Relaxed structures: Li2TiF6

In Li2TiF6, every Ti atom was replaced by Si, Ge, Zr or Sn. Each began in the structure of Li2TiF6, and the atoms and the lattice relaxed within its symmetry.

Li2TiF6 (P-31m), relaxed in TM (VASP):
{"group": "P-31m", "cell": {"a": 4.828, "c": 4.426}, "sites": [["F", "6k", 0, 0.3196, 0.252], ["Li", "2c", "1/3", "2/3", 0], ["Ti", "1b", 0, 0, 0.5]]}

Li2TiF6 (P-31m), relaxed in SCAN (VASP):
{"group": "P-31m", "cell": {"a": 4.832, "c": 4.419}, "sites": [["F", "6k", 0, 0.3171, 0.2528], ["Li", "2c", "1/3", "2/3", 0], ["Ti", "1b", 0, 0, 0.5]]}

Li2SiF6 (P-31m), relaxed in TM (VASP):
{"group": "P-31m", "cell": {"a": 4.668, "c": 4.233}, "sites": [["F", "6k", 0, 0.3002, 0.2673], ["Li", "2c", "1/3", "2/3", 0], ["Si", "1b", 0, 0, 0.5]]}

Li2SiF6 (P-31m), relaxed in SCAN (VASP):
{"group": "P-31m", "cell": {"a": 4.672, "c": 4.225}, "sites": [["F", "6k", 0, 0.2975, 0.2683], ["Li", "2c", "1/3", "2/3", 0], ["Si", "1b", 0, 0, 0.5]]}

Li2GeF6 (P-31m), relaxed in SCAN (VASP):
{"group": "P-31m", "cell": {"a": 4.778, "c": 4.341}, "sites": [["F", "6k", 0, 0.3108, 0.2587], ["Ge", "1b", 0, 0, 0.5], ["Li", "2c", "1/3", "2/3", 0]]}

Li2ZrF6 (P-31m), relaxed in TM (VASP):
{"group": "P-31m", "cell": {"a": 4.919, "c": 4.633}, "sites": [["F", "6k", 0, 0.334, 0.242], ["Li", "2c", "1/3", "2/3", 0], ["Zr", "1b", 0, 0, 0.5]]}

Li2ZrF6 (P-31m), relaxed in SCAN (VASP):
{"group": "P-31m", "cell": {"a": 4.925, "c": 4.629}, "sites": [["F", "6k", 0, 0.332, 0.2423], ["Li", "2c", "1/3", "2/3", 0], ["Zr", "1b", 0, 0, 0.5]]}

Li2SnF6 (P-31m), relaxed in SCAN (VASP):
{"group": "P-31m", "cell": {"a": 4.898, "c": 4.537}, "sites": [["F", "6k", 0, 0.3285, 0.2459], ["Li", "2c", "1/3", "2/3", 0], ["Sn", "1b", 0, 0, 0.5]]}

Li2SiF6 (P-31m), held on the lattice of Li2TiF6, relaxed in r2SCAN (our DFT code):
{"group": "P-31m", "cell": {"a": 4.856, "c": 4.429}, "sites": [["F", "6k", 0, 0.287, 0.2753], ["Li", "2c", "1/3", "2/3", 0], ["Si", "1b", 0, 0, 0.5]]}

Li2SiF6 (P-31m), held on the lattice of Li2TiF6, relaxed in PBEsol (our DFT code):
{"group": "P-31m", "cell": {"a": 4.886, "c": 4.432}, "sites": [["F", "6k", 0, 0.2866, 0.2749], ["Li", "2c", "1/3", "2/3", 0], ["Si", "1b", 0, 0, 0.5]]}

Li2SiF6 (P-31m), held on the lattice of Li2TiF6, relaxed in TM (VASP):
{"group": "P-31m", "cell": {"a": 4.827, "c": 4.425}, "sites": [["F", "6k", 0, 0.2913, 0.2731], ["Li", "2c", "1/3", "2/3", 0], ["Si", "1b", 0, 0, 0.5]]}

Li2SiF6 (P-31m), held on the lattice of Li2TiF6, relaxed in SCAN (VASP):
{"group": "P-31m", "cell": {"a": 4.832, "c": 4.419}, "sites": [["F", "6k", 0, 0.2885, 0.2743], ["Li", "2c", "1/3", "2/3", 0], ["Si", "1b", 0, 0, 0.5]]}
